Relaxed structures: Ba2IrNiO6

Biaxial strain was applied to Ba2IrNiO6 in the (001) plane. Positive strain is tensile. The atoms and the rest of the lattice relaxed, so that the only stress is the imposed one.

Ba2IrNiO6 (Fm-3m), spin-polarized, relaxed in r2SCAN+rVV10:
{"group": "Fm-3m", "cell": {"a": 8.002}, "sites": [["Ba", "8c", 0.25, 0.25, 0.25], ["Ir", "4b", 0, 0, 0.5], ["Ni", "4a", 0, 0, 0], ["O", "24e", 0, 0, 0.2572]]}

Ba2IrNiO6 (Fm-3m), +1% biaxial strain in the (001) plane, spin-polarized, relaxed in HSE06 (doubtful: two programs disagree under PBEsol):
{"group": "I4/mmm", "cell": {"a": 5.738, "c": 7.961}, "sites": [["Ba", "4d", 0, 0.5, 0.25], ["Ir", "2b", 0, 0, 0.5], ["Ni", "2a", 0, 0, 0], ["O", "4e", 0, 0, 0.259], ["O", "8h", 0.2381, 0.2381, 0.5]]}

Ba2IrNiO6 (Fm-3m), +1% biaxial strain in the (001) plane, spin-polarized, relaxed in PBEsol (doubtful: two programs disagree under PBEsol):
{"group": "I4/mmm", "cell": {"a": 5.686, "c": 7.882}, "sites": [["Ba", "4d", 0, 0.5, 0.25], ["Ir", "2b", 0, 0, 0.5], ["Ni", "2a", 0, 0, 0], ["O", "4e", 0, 0, 0.2539], ["O", "8h", 0.2432, 0.2432, 0.5]]}

Ba2IrNiO6 (Fm-3m), +1% biaxial strain in the (001) plane, spin-polarized, relaxed in r2SCAN (doubtful: two programs disagree under PBEsol):
{"group": "I4/mmm", "cell": {"a": 5.739, "c": 7.962}, "sites": [["Ba", "4d", 0, 0.5, 0.25], ["Ir", "2b", 0, 0, 0.5], ["Ni", "2a", 0, 0, 0], ["O", "4e", 0, 0, 0.2564], ["O", "8h", 0.2408, 0.2408, 0.5]]}

Ba2IrNiO6 (Fm-3m), +1% biaxial strain in the (001) plane, spin-polarized, relaxed in r2SCAN+rVV10:
{"group": "I4/mmm", "cell": {"a": 5.715, "c": 7.932}, "sites": [["Ba", "4d", 0, 0.5, 0.25], ["Ir", "2b", 0, 0, 0.5], ["Ni", "2a", 0, 0, 0], ["O", "4e", 0, 0, 0.2559], ["O", "8h", 0.2414, 0.2414, 0.5]]}

Ba2IrNiO6 (Fm-3m), +2% biaxial strain in the (001) plane, spin-polarized, relaxed in HSE06 (doubtful: two programs disagree under PBEsol):
{"group": "I4/mmm", "cell": {"a": 5.795, "c": 7.894}, "sites": [["Ba", "4d", 0, 0.5, 0.25], ["Ir", "2b", 0, 0, 0.5], ["Ni", "2a", 0, 0, 0], ["O", "4e", 0, 0, 0.2576], ["O", "8h", 0.2366, 0.2366, 0.5]]}

Ba2IrNiO6 (Fm-3m), +2% biaxial strain in the (001) plane, spin-polarized, relaxed in PBEsol (doubtful: two programs disagree under PBEsol):
{"group": "I4/mmm", "cell": {"a": 5.742, "c": 7.807}, "sites": [["Ba", "4d", 0, 0.5, 0.25], ["Ir", "2b", 0, 0, 0.5], ["Ni", "2a", 0, 0, 0], ["O", "4e", 0, 0, 0.2525], ["O", "8h", 0.2417, 0.2417, 0.5]]}

Ba2IrNiO6 (Fm-3m), +2% biaxial strain in the (001) plane, spin-polarized, relaxed in r2SCAN (doubtful: two programs disagree under PBEsol):
{"group": "I4/mmm", "cell": {"a": 5.796, "c": 7.895}, "sites": [["Ba", "4d", 0, 0.5, 0.25], ["Ir", "2b", 0, 0, 0.5], ["Ni", "2a", 0, 0, 0], ["O", "4e", 0, 0, 0.255], ["O", "8h", 0.2393, 0.2393, 0.5]]}

Ba2IrNiO6 (Fm-3m), +2% biaxial strain in the (001) plane, spin-polarized, relaxed in r2SCAN+rVV10:
{"group": "I4/mmm", "cell": {"a": 5.772, "c": 7.866}, "sites": [["Ba", "4d", 0, 0.5, 0.25], ["Ir", "2b", 0, 0, 0.5], ["Ni", "2a", 0, 0, 0], ["O", "4e", 0, 0, 0.2546], ["O", "8h", 0.24, 0.24, 0.5]]}

Ba2IrNiO6 (Fm-3m), +3% biaxial strain in the (001) plane, spin-polarized, relaxed in HSE06 (doubtful: two programs disagree under PBEsol):
{"group": "I4/mmm", "cell": {"a": 5.852, "c": 7.833}, "sites": [["Ba", "4d", 0, 0.5, 0.25], ["Ir", "2b", 0, 0, 0.5], ["Ni", "2a", 0, 0, 0], ["O", "4e", 0, 0, 0.2563], ["O", "8h", 0.235, 0.235, 0.5]]}

Ba2IrNiO6 (Fm-3m), +3% biaxial strain in the (001) plane, spin-polarized, relaxed in PBEsol (doubtful: two programs disagree under PBEsol):
{"group": "I4/mmm", "cell": {"a": 5.798, "c": 7.736}, "sites": [["Ba", "4d", 0, 0.5, 0.25], ["Ir", "2b", 0, 0, 0.5], ["Ni", "2a", 0, 0, 0], ["O", "4e", 0, 0, 0.2511], ["O", "8h", 0.24, 0.24, 0.5]]}

Ba2IrNiO6 (Fm-3m), +3% biaxial strain in the (001) plane, spin-polarized, relaxed in r2SCAN (doubtful: two programs disagree under PBEsol):
{"group": "I4/mmm", "cell": {"a": 5.852, "c": 7.832}, "sites": [["Ba", "4d", 0, 0.5, 0.25], ["Ir", "2b", 0, 0, 0.5], ["Ni", "2a", 0, 0, 0], ["O", "4e", 0, 0, 0.2538], ["O", "8h", 0.2378, 0.2378, 0.5]]}

Ba2IrNiO6 (Fm-3m), +3% biaxial strain in the (001) plane, spin-polarized, relaxed in r2SCAN+rVV10:
{"group": "I4/mmm", "cell": {"a": 5.828, "c": 7.805}, "sites": [["Ba", "4d", 0, 0.5, 0.25], ["Ir", "2b", 0, 0, 0.5], ["Ni", "2a", 0, 0, 0], ["O", "4e", 0, 0, 0.2534], ["O", "8h", 0.2385, 0.2385, 0.5]]}

Ba2IrNiO6 (Fm-3m), +3% biaxial strain in the (001) plane, other dimensions held, spin-polarized, relaxed in HSE06 (doubtful: two programs disagree under PBEsol):
{"group": "I4/mmm", "cell": {"a": 5.852, "c": 8.035}, "sites": [["Ba", "4d", 0, 0.5, 0.25], ["Ir", "2b", 0, 0, 0.5], ["Ni", "2a", 0, 0, 0], ["O", "4e", 0, 0, 0.2597], ["O", "8h", 0.2351, 0.2351, 0.5]]}

Ba2IrNiO6 (Fm-3m), +3% biaxial strain in the (001) plane, other dimensions held, spin-polarized, relaxed in PBEsol (doubtful: two programs disagree under PBEsol):
{"group": "I4/mmm", "cell": {"a": 5.798, "c": 7.961}, "sites": [["Ba", "4d", 0, 0.5, 0.25], ["Ir", "2b", 0, 0, 0.5], ["Ni", "2a", 0, 0, 0], ["O", "4e", 0, 0, 0.2548], ["O", "8h", 0.2403, 0.2403, 0.5]]}

Ba2IrNiO6 (Fm-3m), +3% biaxial strain in the (001) plane, other dimensions held, spin-polarized, relaxed in r2SCAN (doubtful: two programs disagree under PBEsol):
{"group": "I4/mmm", "cell": {"a": 5.852, "c": 8.035}, "sites": [["Ba", "4d", 0, 0.5, 0.25], ["Ir", "2b", 0, 0, 0.5], ["Ni", "2a", 0, 0, 0], ["O", "4e", 0, 0, 0.2572], ["O", "8h", 0.2379, 0.2379, 0.5]]}

Ba2IrNiO6 (Fm-3m), +3% biaxial strain in the (001) plane, other dimensions held, spin-polarized, relaxed in r2SCAN+rVV10:
{"group": "I4/mmm", "cell": {"a": 5.828, "c": 8.002}, "sites": [["Ba", "4d", 0, 0.5, 0.25], ["Ir", "2b", 0, 0, 0.5], ["Ni", "2a", 0, 0, 0], ["O", "4e", 0, 0, 0.2566], ["O", "8h", 0.2386, 0.2386, 0.5]]}
